Relaxed structures: NbVN2

Biaxial strain was applied to NbVN2 in the (010) plane. Positive strain is tensile. Indices refer to the conventional cell of the ordered crystal (Pmma). On the hexagonal axes of the simpler crystal in which V and Nb aren't told apart, (010) is of the type {11-20}. The atoms and the rest of the lattice relaxed, so that the only stress is the imposed one.

NbVN2 (Pmma), +0.5% biaxial strain in the (010) plane, relaxed in PBE (VASP):
{"group": "Pmma", "cell": {"a": 5.405, "b": 2.891, "c": 5.031}, "sites": [["N", "2a", 0, 0, 0], ["N", "2d", 0, 0.5, 0.5], ["Nb", "2f", 0.25, 0.5, 0.1708], ["V", "2e", 0.25, 0, 0.6632]]}

NbVN2 (Pmma), +1% biaxial strain in the (010) plane, relaxed in PBE (VASP):
{"group": "Pmma", "cell": {"a": 5.432, "b": 2.883, "c": 5.056}, "sites": [["N", "2a", 0, 0, 0], ["N", "2d", 0, 0.5, 0.5], ["Nb", "2f", 0.25, 0.5, 0.1712], ["V", "2e", 0.25, 0, 0.6634]]}

NbVN2 (Pmma), +1.5% biaxial strain in the (010) plane, relaxed in PBE (VASP):
{"group": "Pmma", "cell": {"a": 5.459, "b": 2.875, "c": 5.081}, "sites": [["N", "2a", 0, 0, 0], ["N", "2d", 0, 0.5, 0.5], ["Nb", "2f", 0.25, 0.5, 0.1715], ["V", "2e", 0.25, 0, 0.6634]]}

NbVN2 (Pmma), +1.5% biaxial strain in the (010) plane, other dimensions held, relaxed in PBE (VASP):
{"group": "Pmma", "cell": {"a": 5.459, "b": 2.899, "c": 5.081}, "sites": [["N", "2a", 0, 0, 0], ["N", "2d", 0, 0.5, 0.5], ["Nb", "2f", 0.25, 0.5, 0.1712], ["V", "2e", 0.25, 0, 0.6631]]}
